Sn4HfGe3N8 (Pm)

This crystal was derived from SnGeN2 (Ima2) by replacing 25% of the Ge by Hf in an ordered pattern.

Structure relaxed by LDA in the program VASP. Also run on that structure: the hybrid HSE06@PBE (GPAW). Relaxed separately: the machine-learned potential PET-OMat-S.

Computing times, on virtual CPUs of a shared server
Method | k-points | One run
LDA (VASP) | 5×5×3 | not given
mBJ (VASP) | 5×5×3 | not given
HSE06@PBE (GPAW) | 3×3×2 | 3.7 min on 6 CPUs
PET-OMat-S | n/a | under 1 s on 1 CPU
One run is the wall time to compute the 16-atom cell from scratch, at fixed geometry with those k-points, plus any analysis of its bands, orbitals and charges, which differs between methods.

In LDA, the valence edge lies off the points of symmetry and was only roughly located, which at times puts the hole mass 10% or more off.

The crystal is monoclinic (Pm). Its primitive cell in POSCAR format:
Sn4HfGe3N8
1.0
0 -0.03 5.122
-5.6689 0 0
0 -7.7763 0.0458
N Hf Ge Sn
8 1 3 4
Direct
0.8584 0.75 0.8484
0.4002 0.25 0.3641
0.3935 0.75 0.6175
0.9052 0.25 0.1518
0.4095 0.4892 0.0101
0.9092 0.0003 0.4975
0.4095 0.0108 0.0101
0.9092 0.4997 0.4975
0.2496 0.75 0.8617
0.7568 0.25 0.3704
0.7466 0.75 0.6206
0.2619 0.25 0.1441
0.1951 0.75 0.3724
0.712 0.25 0.8948
0.6845 0.75 0.1215
0.1986 0.25 0.6175

Property | Method and value
Band gap (eV) | LDA gives 0.90, HSE06@PBE gives 1.43
Formation energy (eV/atom) | LDA gives −0.404, PET-OMat-S gives −0.151
Volume per atom (Å³) | LDA gives 14.11, PET-OMat-S gives 15.11
Bulk modulus (GPa) | PET-OMat-S gives 89
Harmonic-mean electron mass (m_e) | LDA gives 0.453
Harmonic-mean hole mass (m_e) | LDA gives 0.50

In LDA the gap is indirect; the valence edge is mainly N p and Sn s. Local-orbital optB88-vdW in the program CP2K disagrees on the harmonic-mean electron mass, giving 0.604 m_e.

At 0 K, PET-OMat-S finds no imaginary vibration in a supercell of 64 atoms.